Relaxed structures: Au5Cu

The outermost plane of Au on both faces of a (100) film of Au5Cu was replaced by Li, Zn or Pd. The film has 30 atoms in its cell. They relaxed, at the in-plane lattice that an earlier step gave it.

A (100) film of Au5Cu, about 10 Å thick, relaxed in PBEsol:
30
Lattice="11.9799 0 0 0 4.0727 0 0 0 20.8663" pbc="T T F"
Au 0 2.036 6.446
Au 1.951 0 6.467
Au 10.029 0 6.467
Au 4.011 2.036 6.482
Au 7.969 2.036 6.482
Cu 5.99 0 6.691
Cu 0 0 8.389
Au 1.942 2.036 8.437
Au 10.038 2.036 8.437
Au 4.031 0 8.467
Au 7.949 0 8.467
Au 5.99 2.036 8.454
Au 1.896 0 10.433
Cu 5.99 0 10.433
Au 10.084 0 10.433
Au 0 2.036 10.433
Au 4.011 2.036 10.433
Au 7.969 2.036 10.433
Au 4.031 0 12.399
Au 7.949 0 12.399
Au 1.942 2.036 12.43
Au 5.99 2.036 12.412
Au 10.038 2.036 12.43
Cu 0 0 12.477
Cu 5.99 0 14.175
Au 1.951 0 14.399
Au 10.029 0 14.399
Au 0 2.036 14.421
Au 4.011 2.036 14.384
Au 7.969 2.036 14.384

A (100) film of Au5Cu, about 10 Å thick, relaxed in r2SCAN:
30
Lattice="11.9799 0 0 0 4.0727 0 0 0 20.8663" pbc="T T F"
Au 0 2.036 6.337
Au 1.967 0 6.363
Au 10.013 0 6.363
Au 4.041 2.036 6.382
Au 7.939 2.036 6.382
Cu 5.99 0 6.612
Cu 0 0 8.321
Au 4.026 0 8.423
Au 7.954 0 8.423
Au 1.924 2.036 8.383
Au 5.99 2.036 8.418
Au 10.056 2.036 8.383
Au 1.897 0 10.433
Cu 5.99 0 10.433
Au 10.083 0 10.433
Au 0 2.036 10.433
Au 4.013 2.036 10.433
Au 7.967 2.036 10.433
Au 4.026 0 12.444
Au 7.954 0 12.444
Au 5.99 2.036 12.449
Cu 0 0 12.545
Au 1.924 2.036 12.483
Au 10.056 2.036 12.483
Cu 5.99 0 14.255
Au 1.967 0 14.503
Au 10.013 0 14.503
Au 0 2.036 14.529
Au 4.041 2.036 14.484
Au 7.939 2.036 14.484

A (100) film of Au5Cu, about 10 Å thick, with Li for the outermost Au, relaxed in PBEsol:
30
Lattice="11.9799 0 0 0 4.0727 0 0 0 20.9769" pbc="T T F"
Li 0 2.036 6.683
Li 2.019 0 6.754
Li 9.961 0 6.754
Li 4.171 2.036 6.816
Li 7.809 2.036 6.816
Cu 5.99 0 7.1
Au 1.876 2.036 8.307
Au 10.104 2.036 8.307
Cu 0 0 8.532
Au 3.901 0 8.489
Au 8.079 0 8.489
Au 5.99 2.036 8.685
Au 1.874 0 10.488
Cu 5.99 0 10.488
Au 10.106 0 10.488
Au 0 2.036 10.488
Au 3.874 2.036 10.488
Au 8.106 2.036 10.488
Au 5.99 2.036 12.292
Cu 0 0 12.445
Au 3.901 0 12.488
Au 8.079 0 12.488
Au 1.876 2.036 12.67
Au 10.104 2.036 12.67
Cu 5.99 0 13.877
Li 2.019 0 14.223
Li 9.961 0 14.223
Li 4.171 2.036 14.161
Li 7.809 2.036 14.161
Li 0 2.036 14.294

A (100) film of Au5Cu, about 10 Å thick, with Li for the outermost Au, relaxed in r2SCAN:
30
Lattice="11.9799 0 0 0 4.0727 0 0 0 20.9769" pbc="T T F"
Li 0 2.036 6.57
Li 2.035 0 6.67
Li 9.945 0 6.67
Li 4.176 2.036 6.773
Li 7.804 2.036 6.773
Cu 5.99 0 7.077
Au 1.842 2.036 8.216
Au 10.138 2.036 8.216
Au 3.875 0 8.433
Au 8.105 0 8.433
Cu 0 0 8.478
Au 5.99 2.036 8.668
Au 1.871 0 10.488
Cu 5.99 0 10.488
Au 10.109 0 10.488
Au 0 2.036 10.488
Au 3.869 2.036 10.488
Au 8.111 2.036 10.488
Au 5.99 2.036 12.309
Cu 0 0 12.499
Au 3.875 0 12.544
Au 8.105 0 12.544
Au 1.842 2.036 12.761
Au 10.138 2.036 12.761
Cu 5.99 0 13.9
Li 4.176 2.036 14.204
Li 7.804 2.036 14.204
Li 2.035 0 14.307
Li 9.945 0 14.307
Li 0 2.036 14.407

A (100) film of Au5Cu, about 10 Å thick, with Zn for the outermost Au, relaxed in PBEsol:
30
Lattice="11.9799 0 0 0 4.0727 0 0 0 20.9769" pbc="T T F"
Zn 0 2.036 6.456
Zn 1.62 0 6.702
Zn 10.36 0 6.702
Zn 4.268 2.036 6.811
Zn 7.712 2.036 6.811
Cu 5.99 0 6.92
Au 1.862 2.036 8.283
Au 10.118 2.036 8.283
Au 3.886 0 8.37
Au 8.094 0 8.37
Cu 0 0 8.73
Au 5.99 2.036 8.777
Au 1.958 0 10.488
Cu 5.99 0 10.488
Au 10.022 0 10.488
Au 0 2.036 10.488
Au 3.836 2.036 10.488
Au 8.144 2.036 10.488
Cu 0 0 12.246
Au 5.99 2.036 12.2
Au 3.886 0 12.607
Au 8.094 0 12.607
Au 1.862 2.036 12.694
Au 10.118 2.036 12.694
Cu 5.99 0 14.057
Zn 4.268 2.036 14.166
Zn 7.712 2.036 14.166
Zn 1.62 0 14.275
Zn 10.36 0 14.275
Zn 0 2.036 14.521

A (100) film of Au5Cu, about 10 Å thick, with Zn for the outermost Au, relaxed in r2SCAN:
30
Lattice="11.9799 0 0 0 4.0727 0 0 0 20.9769" pbc="T T F"
Zn 0 2.036 6.262
Zn 1.533 0 6.609
Zn 10.446 0 6.609
Zn 4.394 2.036 6.734
Zn 7.586 2.036 6.734
Cu 5.99 0 6.853
Au 3.83 0 8.239
Au 8.15 0 8.239
Au 1.819 2.036 8.18
Au 10.161 2.036 8.18
Cu 0 0 8.74
Au 5.99 2.036 8.818
Au 1.969 0 10.488
Cu 5.99 0 10.488
Au 10.011 0 10.488
Au 0 2.036 10.488
Au 3.808 2.036 10.488
Au 8.172 2.036 10.488
Cu 0 0 12.237
Au 5.99 2.036 12.159
Au 3.83 0 12.738
Au 8.15 0 12.738
Au 1.819 2.036 12.797
Au 10.161 2.036 12.797
Cu 5.99 0 14.124
Zn 4.394 2.036 14.243
Zn 7.586 2.036 14.243
Zn 1.533 0 14.368
Zn 10.446 0 14.368
Zn 0 2.036 14.715

A (100) film of Au5Cu, about 10 Å thick, with Pd for the outermost Au, relaxed in PBEsol:
30
Lattice="11.9799 0 0 0 4.0727 0 0 0 20.9769" pbc="T T F"
Pd 4.013 2.036 6.629
Pd 7.967 2.036 6.629
Pd 1.89 0 6.706
Pd 10.09 0 6.706
Pd 0 2.036 6.716
Cu 5.99 0 6.766
Cu 0 0 8.519
Au 4.022 0 8.493
Au 7.958 0 8.493
Au 1.983 2.036 8.524
Au 5.99 2.036 8.499
Au 9.997 2.036 8.524
Au 1.926 0 10.488
Cu 5.99 0 10.488
Au 10.054 0 10.488
Au 0 2.036 10.488
Au 4.052 2.036 10.488
Au 7.928 2.036 10.488
Cu 0 0 12.458
Au 4.022 0 12.484
Au 7.958 0 12.484
Au 1.983 2.036 12.453
Au 5.99 2.036 12.478
Au 9.997 2.036 12.453
Cu 5.99 0 14.211
Pd 1.89 0 14.271
Pd 10.09 0 14.271
Pd 0 2.036 14.261
Pd 4.013 2.036 14.348
Pd 7.967 2.036 14.348

A (100) film of Au5Cu, about 10 Å thick, with Pd for the outermost Au, relaxed in r2SCAN:
30
Lattice="11.9799 0 0 0 4.0727 0 0 0 20.9769" pbc="T T F"
Pd 4.052 2.036 6.543
Pd 7.928 2.036 6.543
Pd 1.898 0 6.607
Pd 10.082 0 6.607
Pd 0 2.036 6.609
Cu 5.99 0 6.699
Cu 0 0 8.448
Au 4.014 0 8.443
Au 7.966 0 8.443
Au 1.97 2.036 8.465
Au 5.99 2.036 8.478
Au 10.01 2.036 8.465
Au 1.92 0 10.488
Cu 5.99 0 10.488
Au 10.06 0 10.488
Au 0 2.036 10.488
Au 4.045 2.036 10.488
Au 7.935 2.036 10.488
Cu 0 0 12.529
Au 4.014 0 12.534
Au 7.966 0 12.534
Au 1.97 2.036 12.512
Au 5.99 2.036 12.498
Au 10.01 2.036 12.512
Cu 5.99 0 14.278
Pd 1.898 0 14.37
Pd 10.082 0 14.37
Pd 0 2.036 14.367
Pd 4.052 2.036 14.434
Pd 7.928 2.036 14.434
